Crystal record: Sc3BiSe4Cl4 (Cm)

Sc3BiSe4Cl4 was derived from BiSeBr (P63mc) by replacing Br by Cl, then replacing 75% of the Bi by Sc in an ordered pattern.

How was it computed?
Our DFT code relaxed the cell in r2SCAN+D3(BJ), with our DFT code's soft PAW datasets, plane waves to 500 eV, Gaussian smearing of 0.02 eV. A copy was also relaxed with the hybrid HSE06+D3(BJ) (our DFT code) and rVV10 (our DFT code).

Computing times, on virtual CPUs of a shared AMD EPYC server
Method | k-points | One run
r2SCAN+D3(BJ) (our DFT code) | 7×7×7 | 3.3 min on 2 CPUs
rVV10 (our DFT code) | 7×7×7 | 2.3 min on 2 CPUs
mBEEF (VASP) | 7×7×7 | not given
r2SCAN+D3(BJ)-ATM (our DFT code) | 7×7×7 | 2.3 min on 2 CPUs
HSE06+D3(BJ) (our DFT code) | 4×4×4 | 87 s on 4 CPUs
One run is the wall time to compute the 12-atom cell from scratch, at fixed geometry with those k-points, plus any analysis of its bands, orbitals and charges, which differs between methods. Semilocal runs correct the energies, forces and stresses of HSE06+D3(BJ) (our DFT code) for a coarse k-mesh, and a single run's time leaves them out.

Spin-orbit coupling is left out of the properties listed below, though the crystal holds Bi. HSE06+D3(BJ) (our DFT code): In tests on layered crystals, this functional made a layer's own lattice about 1% too small, and put the layers about 3% too close. The HSE06+D3(BJ) k-mesh is coarse, which can put its gap about 0.05 eV off.

Where are the atoms?
{"space_group": "Cm (No. 8)", "abc_angstrom": [25.135, 3.834, 6.787], "angles": [90, 104.92, 90], "sites": [["Se", "2a", 0.3031, 0, 0.9651], ["Se", "2a", 0.8036, 0, 0.4667], ["Se", "2a", 0.5612, 0, 0.9147], ["Se", "2a", 0.058, 0, 0.3755], ["Cl", "2a", 0.933, 0, 0.9693], ["Cl", "2a", 0.4274, 0, 0.3835], ["Cl", "2a", 0.686, 0, 0.6884], ["Cl", "2a", 0.1863, 0, 0.1888], ["Sc", "2a", 0.4927, 0, 0.168], ["Bi", "2a", 0.0015, 0, 0.6643], ["Sc", "2a", 0.7481, 0, 0.0822], ["Sc", "2a", 0.2477, 0, 0.5819]]}

What does the calculation predict?
Property | r2SCAN+D3(BJ) | HSE06+D3(BJ) | rVV10
Band gap (eV) | 2.25 | 2.77 | 1.91
Formation energy (eV/atom) | −1.815 | −1.765 | −1.634
Volume per atom (Å³) | 26.33 | 25.11 | 26.73
Bulk modulus (GPa) | n/a | n/a | 27

In r2SCAN+D3(BJ) the gap is indirect; the conduction edge is mainly Sc d.

What is known of its stability?
At 0 K, r2SCAN+D3(BJ) finds no imaginary vibration at the zone centre.